Relaxed structures: MnSe

A uniaxial stress strained MnSe along [100]. Positive strain is tensile. The atoms and the rest of the lattice relaxed, so that the only stress is the imposed one.

MnSe (Pmc21), spin-polarized, relaxed in LDA (VASP):
{"group": "Pmc2_1", "cell": {"a": 3.947, "b": 6.601, "c": 6.61}, "sites": [["Mn", "2a", 0, 0.3337, 0.0055], ["Mn", "2b", 0.5, 0.1661, 0.5053], ["Se", "2a", 0, 0.3289, 0.3707], ["Se", "2b", 0.5, 0.1713, 0.8705]]}

MnSe (Pmc21), -1% uniaxial strain along [100], spin-polarized, relaxed in LDA (VASP):
{"group": "Cmc2_1", "cell": {"a": 3.908, "b": 6.633, "c": 6.628}, "sites": [["Mn", "4a", 0, 0.3344, 0.006], ["Se", "4a", 0, 0.3307, 0.37]]}

MnSe (Pmc21), -2% uniaxial strain along [100], spin-polarized, relaxed in LDA (VASP):
{"group": "Cmc2_1", "cell": {"a": 3.868, "b": 6.661, "c": 6.646}, "sites": [["Mn", "4a", 0, 0.3351, 0.0066], ["Se", "4a", 0, 0.3324, 0.3694]]}

MnSe (Pmc21), -3% uniaxial strain along [100], spin-polarized, relaxed in LDA (VASP):
{"group": "Cmc2_1", "cell": {"a": 3.829, "b": 6.691, "c": 6.662}, "sites": [["Mn", "4a", 0, 0.3367, 0.0072], ["Se", "4a", 0, 0.3333, 0.3688]]}

MnSe (Pmc21), -3% uniaxial strain along [100], other dimensions held, spin-polarized, relaxed in LDA (VASP):
{"group": "Pmc2_1", "cell": {"a": 3.829, "b": 6.601, "c": 6.611}, "sites": [["Mn", "2a", 0, 0.3358, 0.0075], ["Mn", "2b", 0.5, 0.1638, 0.507], ["Se", "2a", 0, 0.3319, 0.369], ["Se", "2b", 0.5, 0.1685, 0.8685]]}
